Relaxed structures: HfZrSi2

Films of HfZrSi2 with (100) faces were cut to different thicknesses. Each has the bulk's composition, and bare surfaces. Indices refer to the conventional cell of the ordered crystal (Pmn21). The in-plane lattice was held at the bulk's, and all atoms relaxed.

The (100) surface of HfZrSi2 (Pmn21), 3.8 Å film, relaxed in PBEsol:
8
Lattice="6.8867 0 0 0 5.2384 0 0 0 14.8825" pbc="T T F"
Si 4.902 3.158 6.381
Si 1.481 4.7 6.4
Zr 0.501 2.021 6.624
Hf 3.949 0.599 6.69
Hf 2.938 3.218 8.193
Zr 6.385 4.64 8.259
Si 1.984 0.538 8.501
Si 5.405 2.08 8.483

The (100) surface of HfZrSi2 (Pmn21), 5.6 Å film, relaxed in PBEsol:
12
Lattice="6.8867 0 0 0 5.2384 0 0 0 16.765" pbc="T T F"
Si 4.861 3.167 6.406
Si 1.475 4.673 6.417
Zr 0.505 2.039 6.608
Hf 3.954 0.576 6.692
Si 1.975 0.728 8.383
Si 5.449 1.925 8.383
Hf 2.924 3.249 8.383
Zr 6.372 4.616 8.383
Hf 3.954 0.576 10.073
Zr 0.505 2.039 10.157
Si 1.475 4.673 10.348
Si 4.861 3.167 10.359

The (100) surface of HfZrSi2 (Pmn21), 7.5 Å film, relaxed in PBEsol:
16
Lattice="6.8867 0 0 0 5.2384 0 0 0 18.6475" pbc="T T F"
Si 4.893 3.152 6.436
Si 1.521 4.681 6.442
Zr 0.539 2.028 6.626
Hf 3.98 0.586 6.7
Zr 6.394 4.599 8.326
Si 2.01 0.733 8.406
Si 5.469 1.909 8.401
Hf 2.947 3.267 8.351
Si 4.877 3.352 10.241
Si 1.418 4.528 10.246
Hf 3.939 0.648 10.297
Zr 0.493 1.98 10.321
Hf 2.907 3.205 11.947
Zr 6.348 4.647 12.021
Si 1.994 0.533 12.212
Si 5.366 2.061 12.205
